Monoclinic Hf2Sn2S3Se5 from first principles

The starting structure is that of SnSe2 (P-3m1), with 3/8 of the Se replaced by S and 1/2 of the Sn replaced by Hf in one ordered arrangement.

VASP relaxed the cell in r2SCAN+D3(BJ), with PBE PAW potentials (S, Se, Sn_d, Hf_pv), a 450 eV cutoff, Gaussian smearing of 0.02 eV. A copy was also relaxed with PBE+D3(BJ) (VASP) and the machine-learned potential PET-OMat-S+D3(BJ).

Computing times, on virtual CPUs of a shared server
Method | k-points | One run
r2SCAN+D3(BJ) (VASP) | 6×6×6 | not given
r2SCAN+D3(BJ) (GPAW) | 6×6×6 | 27 min on 8 CPUs
PBE+D3(BJ) (VASP) | 6×6×6 | not given
r2SCAN+rVV10 (VASP) | 6×6×6 | not given
PET-OMat-S+D3(BJ) | n/a | under 1 s on 1 CPU
One run is the wall time to compute the 12-atom cell from scratch, at fixed geometry with those k-points, plus any analysis of its bands, orbitals and charges, which differs between methods.

The formation energy's elemental references include the S8 molecule.

data_Hf2Sn2S3Se5
_symmetry_space_group_name_H-M 'Cm'
_symmetry_Int_Tables_number 8
_cell_length_a 13.777
_cell_length_b 3.737
_cell_length_c 12.944
_cell_angle_alpha 90
_cell_angle_beta 116.79
_cell_angle_gamma 90
loop_
_atom_site_label
_atom_site_fract_x
_atom_site_fract_y
_atom_site_fract_z
S1 0.8939 0 0.7776
S2 0.112 0 0.216
S3 0.6158 0 0.9802
Se1 0.137 0 0.7354
Se2 0.6271 0 0.4751
Se3 0.3756 0 0.5319
Se4 0.8679 0 0.269
Se5 0.3661 0 0.0115
Sn1 0.9992 0 0.5014
Sn2 0.4954 0 0.2433
Hf1 0.9977 0 0.9953
Hf2 0.5124 0 0.7634

Method | Band gap (eV) | Formation energy (eV/atom) | Volume per atom (Å³) | Bulk modulus (GPa)
r2SCAN+D3(BJ) | 0.98 | −1.082 | 24.79 | n/a
PBE+D3(BJ) | 0.47 | −0.940 | 24.12 | n/a
PET-OMat-S+D3(BJ) | n/a | −0.952 | 24.11 | 36

In r2SCAN+D3(BJ) the gap is indirect; the valence edge is mainly Se p and S p; the conduction edge is mainly Sn s, Se p and Hf d.

At 0 K, PET-OMat-S+D3(BJ) finds no imaginary vibration in a supercell of 24 atoms.